Relaxed structures from a DFT study of Si on O's site in SnO (P4/nmm)

They can include metastable forms and reference structures, such as a clean host or a free molecule. Learned potentials proposed many of the starting structures, and made any amorphous part.

A periodic cell (O23SiSn24), relaxed in HSE06:
48
Lattice="7.5891 -3.7946 4.7668 3.7946 7.5891 -4.7668 -3.7946 7.5891 4.7668" pbc="T T T"
Sn 2.337 3.175 -1.619
Sn 2.789 6.707 -1.204
Sn 2.791 10.425 -1.157
Sn 6.561 6.597 -1.081
O 0.721 3.009 -0.209
O 2.77 4.783 -0.149
O 0.829 6.596 -0.062
Si 3.334 1.546 -0.021
O 6.442 4.66 -0.006
O 4.686 6.683 -0.007
O 2.762 8.549 0.002
O 6.654 8.51 0.032
O 10.408 4.716 0.125
O 8.424 6.51 0.103
O 0.865 10.465 0.061
O 2.863 12.265 0.056
O 4.624 2.723 0.164
Sn 4.564 4.697 1.106
Sn 0.84 4.762 1.066
Sn 0.877 8.529 1.142
Sn 4.708 8.535 1.12
Sn 0.974 12.404 1.148
Sn 8.42 4.623 1.155
Sn 1.004 1.063 1.27
Sn 5.089 0.512 1.491
Sn 2.904 2.8 3.635
Sn 6.534 2.821 3.613
Sn 2.867 6.552 3.65
Sn 6.637 6.677 3.642
Sn 2.669 10.375 3.625
Sn 6.727 10.54 3.639
Sn 6.441 -1.039 3.717
Sn -0.776 6.609 3.687
O 4.662 10.486 4.569
O 0.951 2.803 4.683
O 6.582 4.755 4.722
O 6.451 0.908 4.782
O 2.952 4.659 4.785
O 4.749 6.715 4.755
O -2.653 6.786 4.821
O 2.812 8.466 4.776
O 6.667 8.697 4.769
O 4.741 2.841 4.895
O 1.107 6.375 4.963
Sn 4.736 8.677 5.818
Sn 4.765 4.758 5.919
Sn 4.693 0.954 6.01
Sn 0.963 4.536 5.978

A periodic cell (O23SiSn24, charge -1, net moment 1 μB), relaxed in HSE06:
48
Lattice="7.5891 -3.7946 4.7668 3.7946 7.5891 -4.7668 -3.7946 7.5891 4.7668" pbc="T T T"
Sn 2.805 6.575 -1.154
Sn 6.667 6.707 -1.152
Sn 2.834 2.875 -1.064
Sn 2.811 10.515 -1.147
O 5.054 2.939 -0.086
O 4.714 6.598 -0.072
O 2.806 8.533 -0.107
O 6.79 4.883 -0.028
O 6.579 8.593 -0.001
O 4.642 10.448 0.013
O 0.959 10.478 0.018
O 0.649 14.135 0.013
O 8.539 2.846 0.121
O 0.655 2.921 0.062
O 2.853 4.672 0.076
O 1.007 6.634 0.074
Si 2.833 0.994 0.667
Sn 4.827 4.728 1.088
Sn 8.547 4.797 1.135
Sn 4.678 8.534 1.092
Sn 5.299 0.978 1.152
Sn 0.873 4.743 1.196
Sn 1.006 8.544 1.159
Sn 0.865 12.34 1.174
Sn 0.386 0.936 1.265
Sn 2.918 6.505 3.544
Sn 3.001 10.498 3.533
Sn 6.584 -0.86 3.561
Sn 2.77 2.844 3.597
Sn 6.721 2.885 3.587
Sn 6.527 10.358 3.582
Sn 6.626 6.578 3.652
Sn -0.933 6.653 3.758
O 6.461 -2.833 4.507
O 3.055 8.493 4.46
O 4.765 2.864 4.603
O 4.792 -0.767 4.756
O 6.647 1.109 4.75
O 2.857 4.586 4.801
O 6.721 4.722 4.822
O -0.955 4.837 4.847
O 4.715 6.457 4.768
O 1.231 6.587 4.788
O 6.52 8.402 4.784
Sn 4.777 1.058 5.881
Sn 4.744 4.641 5.907
Sn 0.993 4.769 5.934
Sn 4.75 8.463 5.926

A periodic cell (O23SiSn24, charge -2), relaxed in HSE06:
48
Lattice="7.5891 -3.7946 4.7668 3.7946 7.5891 -4.7668 -3.7946 7.5891 4.7668" pbc="T T T"
Sn 3.019 3.079 -1.373
Sn 2.714 6.666 -1.162
Sn 6.709 6.678 -1.173
Sn 2.882 10.501 -1.121
O 0.815 13.714 -0.555
O 4.882 3.264 -0.35
O 4.618 6.61 -0.128
O 10.463 4.515 -0.036
O 2.657 4.719 -0.024
O 6.635 8.455 0.033
O 2.782 8.615 -0.024
O 0.914 10.566 -0.034
Si 2.82 0.967 0.051
O 8.41 2.94 0.137
O 6.755 4.998 0.099
O 0.942 6.795 0.125
O 4.767 10.374 0.062
O 0.442 2.859 0.608
Sn 4.73 4.812 1.044
Sn 8.614 4.824 1.148
Sn 4.707 8.494 1.124
Sn 0.933 12.417 1.056
Sn 5.088 0.783 1.243
Sn 0.95 8.647 1.168
Sn 0.915 4.8 1.279
Sn 0.678 0.987 1.43
Sn -1.077 6.446 3.394
Sn 2.95 10.559 3.54
Sn 2.803 2.726 3.59
Sn 6.717 2.902 3.595
Sn 2.89 6.589 3.564
Sn 6.474 10.325 3.561
Sn 6.841 -0.971 3.672
Sn 6.54 6.686 3.697
O 2.863 8.649 4.518
O 4.953 -0.906 4.644
O 4.774 2.762 4.616
O 6.778 1.092 4.676
O 2.911 4.537 4.659
O -0.78 4.783 4.828
O 6.616 4.83 4.834
O 6.378 8.52 4.85
O 4.605 6.565 4.852
O 1.363 6.549 4.953
Sn 4.889 0.933 5.836
Sn 4.695 4.633 5.874
Sn 1.067 4.722 5.94
Sn 4.588 8.566 5.967

A periodic cell (O23SiSn24), relaxed in DD-RSH-CAM:
48
Lattice="7.5891 -3.7946 4.7668 3.7946 7.5891 -4.7668 -3.7946 7.5891 4.7668" pbc="T T T"
Sn 2.308 3.2 -1.613
Sn 2.786 6.708 -1.196
Sn 6.561 6.602 -1.069
Sn 2.793 10.423 -1.134
O 0.708 3.034 -0.206
O 2.769 4.798 -0.148
O 0.824 6.596 -0.066
Si 3.363 1.577 -0.01
O 6.45 4.673 -0.012
O 4.688 6.69 -0.019
O 2.761 8.546 -0.001
O 6.654 8.51 0.034
O 10.412 4.722 0.112
O 8.429 6.514 0.089
O 0.861 10.466 0.057
O 2.857 12.266 0.062
O 4.636 2.743 0.158
Sn 0.833 4.774 1.047
Sn 8.425 4.638 1.14
Sn 4.571 4.704 1.085
Sn 0.879 8.531 1.121
Sn 4.706 8.527 1.102
Sn 0.958 12.397 1.135
Sn 1.006 1.043 1.266
Sn 5.104 0.489 1.466
Sn 6.537 2.824 3.623
Sn 2.68 10.379 3.644
Sn 6.443 -1.03 3.73
Sn 2.897 2.798 3.657
Sn 2.875 6.541 3.666
Sn -0.785 6.606 3.719
Sn 6.63 6.667 3.658
Sn 6.716 10.529 3.659
O 4.659 10.479 4.602
O 0.949 2.801 4.696
O 6.582 4.753 4.726
O 6.445 0.914 4.776
O 2.957 4.65 4.784
O 4.749 6.7 4.753
O -2.674 6.771 4.825
O 2.829 8.458 4.778
O 6.653 8.688 4.769
O 4.742 2.837 4.884
O 1.122 6.363 4.962
Sn 4.745 8.655 5.82
Sn 4.764 4.748 5.9
Sn 4.694 0.959 5.986
Sn 0.963 4.536 5.962

A periodic cell (O23SiSn24, charge -1, net moment 1 μB), relaxed in DD-RSH-CAM:
48
Lattice="7.5891 -3.7946 4.7668 3.7946 7.5891 -4.7668 -3.7946 7.5891 4.7668" pbc="T T T"
Sn 2.843 2.901 -1.077
Sn 2.817 6.577 -1.136
Sn 6.672 6.712 -1.142
Sn 2.81 10.513 -1.129
O 5.066 2.951 -0.075
O 4.727 6.609 -0.066
O 2.808 8.533 -0.104
O 6.796 4.896 -0.03
O 6.585 8.594 0.007
O 4.65 10.446 0.011
O 0.951 10.475 0.016
O 0.637 14.123 0.025
O 8.531 2.848 0.106
O 0.654 2.937 0.055
O 2.864 4.678 0.071
O 1 6.632 0.052
Si 2.832 0.982 0.601
Sn 4.83 4.731 1.077
Sn 8.543 4.791 1.124
Sn 1.008 8.538 1.128
Sn 4.683 8.54 1.084
Sn 5.285 0.969 1.158
Sn 0.87 4.745 1.164
Sn 0.865 12.341 1.155
Sn 0.405 0.949 1.266
Sn 2.99 10.498 3.547
Sn 6.584 -0.859 3.586
Sn 2.782 2.837 3.618
Sn 6.703 2.883 3.611
Sn 2.914 6.507 3.562
Sn 6.532 10.364 3.604
Sn -0.932 6.607 3.726
Sn 6.623 6.58 3.666
O 6.472 -2.829 4.538
O 3.038 8.493 4.488
O 4.763 2.864 4.631
O 4.795 -0.766 4.759
O 6.636 1.111 4.754
O 2.861 4.579 4.802
O 6.716 4.723 4.819
O -0.952 4.821 4.846
O 4.709 6.461 4.764
O 1.234 6.57 4.789
O 6.507 8.397 4.789
Sn 4.781 1.052 5.879
Sn 4.74 4.652 5.891
Sn 0.995 4.768 5.921
Sn 4.744 8.471 5.912

A periodic cell (O23SiSn24, charge -2), relaxed in DD-RSH-CAM:
48
Lattice="7.5891 -3.7946 4.7668 3.7946 7.5891 -4.7668 -3.7946 7.5891 4.7668" pbc="T T T"
Sn 3.038 3.094 -1.365
Sn 2.719 6.665 -1.152
Sn 6.727 6.677 -1.156
Sn 2.872 10.489 -1.115
O 0.807 13.71 -0.53
O 4.893 3.299 -0.369
O 4.626 6.615 -0.13
Si 2.829 0.953 0.032
O 10.459 4.514 -0.02
O 2.658 4.731 -0.03
O 6.64 8.459 0.026
O 2.777 8.613 -0.028
O 4.766 10.366 0.044
O 0.903 10.565 -0.033
O 8.405 2.942 0.143
O 6.765 5.011 0.099
O 0.935 6.804 0.098
O 0.453 2.87 0.566
Sn 4.75 4.822 1.025
Sn 0.935 12.402 1.045
Sn 8.611 4.823 1.144
Sn 4.71 8.495 1.097
Sn 0.945 8.642 1.142
Sn 0.914 4.8 1.24
Sn 5.077 0.747 1.257
Sn 0.671 1.02 1.426
Sn -1.111 6.427 3.385
Sn 2.821 2.732 3.606
Sn 6.705 2.907 3.605
Sn 2.889 6.586 3.598
Sn 6.477 10.329 3.588
Sn 2.952 10.534 3.562
Sn 6.823 -0.963 3.675
Sn 6.534 6.684 3.71
O 4.777 2.768 4.629
O 2.858 8.646 4.56
O 4.961 -0.9 4.661
O 6.775 1.1 4.672
O 2.911 4.529 4.675
O -0.786 4.769 4.814
O 6.608 4.832 4.834
O 6.366 8.52 4.84
O 4.602 6.563 4.854
O 1.389 6.53 4.986
Sn 4.897 0.942 5.822
Sn 4.696 4.638 5.869
Sn 1.053 4.701 5.922
Sn 4.6 8.571 5.962
